Relaxed structures: NbRh

In NbRh, every Nb atom was replaced by V or Ta. Each began in the structure of NbRh, and the atoms and the lattice relaxed within its symmetry.

NbRh (Pmma), unstable to distortion according to a learned potential, relaxed in r2SCAN (our DFT code):
{"group": "Pmma", "cell": {"a": 4.582, "b": 2.808, "c": 4.889}, "sites": [["Nb", "2e", 0.25, 0, 0.8004], ["Rh", "2f", 0.25, 0.5, 0.3109]]}

NbRh (Pmma), unstable to distortion according to a learned potential, relaxed in PBEsol (GPAW):
{"group": "Pmma", "cell": {"a": 4.535, "b": 2.799, "c": 4.86}, "sites": [["Nb", "2e", 0.25, 0, 0.8048], ["Rh", "2f", 0.25, 0.5, 0.3124]]}

TaRh (Pmma), unstable to distortion according to a learned potential, relaxed in r2SCAN (our DFT code):
{"group": "Pmma", "cell": {"a": 4.599, "b": 2.818, "c": 4.851}, "sites": [["Rh", "2f", 0.25, 0.5, 0.3077], ["Ta", "2e", 0.25, 0, 0.7957]]}

VRh (Pmma), held on the lattice of NbRh, spin-polarized, relaxed in r2SCAN (our DFT code):
{"group": "Pmma", "cell": {"a": 4.58, "b": 2.809, "c": 4.889}, "sites": [["Rh", "2f", 0.25, 0.5, 0.3188], ["V", "2e", 0.25, 0, 0.8147]]}

VRh (Pmma), held on the lattice of NbRh, spin-polarized, relaxed in PBEsol (GPAW):
{"group": "Pmma", "cell": {"a": 4.535, "b": 2.799, "c": 4.86}, "sites": [["Rh", "2f", 0.25, 0.5, 0.3109], ["V", "2e", 0.25, 0, 0.8125]]}
